Relaxed structures: Au4NF

In Au4NF, every N atom was replaced by P or As. Each began in the structure of Au4NF, and the atoms and the lattice relaxed within its symmetry.

Au4NF (P-43m), unstable to distortion according to a learned potential, relaxed in PBEsol (VASP) (doubtful):
{"group": "P-43m", "cell": {"a": 4.775}, "sites": [["Au", "4e", 0.2377, 0.2377, 0.7623], ["F", "1b", 0.5, 0.5, 0.5], ["N", "1a", 0, 0, 0]]}
